Relaxed structures: Ag3Cu

Films of Ag3Cu with (100) faces were cut to different thicknesses. Each has the bulk's composition, and bare surfaces. Indices refer to the conventional cell of the ordered crystal (P4/nmm). On the cubic axes of the simpler crystal in which Cu and Ag aren't told apart, (100) is of the type {110}. The in-plane lattice was held at the bulk's, and all atoms relaxed.

Ag3Cu (P4/nmm), relaxed in r2SCAN+D3(BJ)-ATM:
{"group": "P4/nmm", "origin": 2, "cell": {"a": 2.859, "c": 15.298}, "sites": [["Ag", "2c", 0.25, 0.25, 0.1609], ["Ag", "2c", 0.25, 0.25, 0.4323], ["Ag", "2c", 0.25, 0.25, 0.7031], ["Cu", "2c", 0.25, 0.25, 0.9544]]}

The (100) surface of Ag3Cu (P4/nmm), 4.3 Å film, relaxed in r2SCAN:
12
Lattice="2.8709 0 0 0 15.3603 0 0 0 15.8347" pbc="T T F"
Ag 1.435 12.904 6.434
Ag 1.435 4.581 6.543
Ag 1.435 8.789 6.541
Cu 1.435 0.608 6.668
Ag 0 2.476 7.917
Ag 0 6.684 7.917
Ag 0 10.888 7.917
Cu 0 14.5 7.917
Cu 1.435 0.608 9.166
Ag 1.435 4.581 9.292
Ag 1.435 8.789 9.294
Ag 1.435 12.904 9.4

The (100) surface of Ag3Cu (P4/nmm), 4.3 Å film, relaxed in PBEsol:
12
Lattice="2.8347 0 0 0 15.2656 0 0 0 15.8347" pbc="T T F"
Ag 1.417 12.795 6.463
Ag 1.417 4.57 6.556
Ag 1.417 8.72 6.555
Cu 1.417 0.631 6.674
Ag 0 2.491 7.917
Ag 0 6.645 7.917
Ag 0 10.794 7.917
Cu 0 14.408 7.917
Cu 1.417 0.631 9.161
Ag 1.417 4.57 9.278
Ag 1.417 8.72 9.28
Ag 1.417 12.795 9.371

The (100) surface of Ag3Cu (P4/nmm), 4.3 Å film, relaxed in r2SCAN+D3(BJ)-ATM:
12
Lattice="2.8592 0 0 0 15.2944 0 0 0 15.8347" pbc="T T F"
Ag 1.43 12.848 6.428
Ag 1.43 4.56 6.543
Ag 1.43 8.756 6.54
Cu 1.43 0.602 6.663
Ag 0 2.463 7.917
Ag 0 6.658 7.917
Ag 0 10.846 7.917
Cu 0 14.433 7.917
Cu 1.43 0.602 9.172
Ag 1.43 4.56 9.291
Ag 1.43 8.756 9.294
Ag 1.43 12.848 9.407

The (100) surface of Ag3Cu (P4/nmm), 5.7 Å film, relaxed in r2SCAN+D3(BJ)-ATM:
16
Lattice="2.8592 0 0 0 15.2944 0 0 0 17.2521" pbc="T T F"
Ag 1.43 4.68 6.322
Ag 1.43 12.874 6.563
Cu 1.43 0.212 6.658
Ag 1.43 9.07 6.842
Ag 0 2.382 7.202
Ag 0 6.741 7.641
Ag 0 11.085 8.196
Cu 0 14.32 8.244
Cu 1.43 0.974 9.008
Ag 1.43 4.21 9.056
Ag 1.43 8.553 9.611
Ag 1.43 12.912 10.05
Ag 0 6.224 10.41
Cu 0 15.082 10.594
Ag 0 2.42 10.689
Ag 0 10.614 10.93

The (100) surface of Ag3Cu (P4/nmm), 7.1 Å film, relaxed in r2SCAN+D3(BJ)-ATM:
20
Lattice="2.8592 0 0 0 15.2944 0 0 0 18.6695" pbc="T T F"
Ag 1.43 4.649 6.523
Ag 1.43 8.596 6.463
Ag 1.43 13.013 6.468
Cu 1.43 0.536 6.758
Ag 0 10.751 7.59
Ag 0 2.515 7.786
Ag 0 6.67 7.913
Cu 0 14.463 8.123
Cu 1.43 0.819 9.335
Ag 1.43 4.547 9.335
Ag 1.43 8.856 9.335
Ag 1.43 12.505 9.335
Cu 0 14.463 10.547
Ag 0 6.67 10.756
Ag 0 2.515 10.883
Ag 0 10.751 11.08
Cu 1.43 0.536 11.911
Ag 1.43 4.649 12.146
Ag 1.43 8.596 12.206
Ag 1.43 13.013 12.202

The (100) surface of Ag3Cu (P4/nmm), 8.5 Å film, relaxed in r2SCAN+D3(BJ)-ATM:
24
Lattice="2.8592 0 0 0 15.2944 0 0 0 20.0869" pbc="T T F"
Ag 1.43 4.585 6.458
Ag 1.43 8.752 6.477
Ag 1.43 12.978 6.573
Cu 1.43 0.462 6.777
Ag 0 2.476 7.718
Ag 0 6.683 7.747
Ag 0 10.783 7.796
Cu 0 14.457 8.2
Ag 1.43 4.668 9.248
Ag 1.43 8.672 9.331
Cu 1.43 0.789 9.363
Ag 1.43 12.624 9.473
Ag 0 2.671 10.613
Cu 0 14.506 10.724
Ag 0 6.622 10.755
Ag 0 10.626 10.839
Cu 1.43 0.837 11.887
Ag 1.43 4.511 12.291
Ag 1.43 8.612 12.34
Ag 1.43 12.818 12.369
Cu 0 14.832 13.309
Ag 0 2.317 13.513
Ag 0 6.542 13.61
Ag 0 10.709 13.629
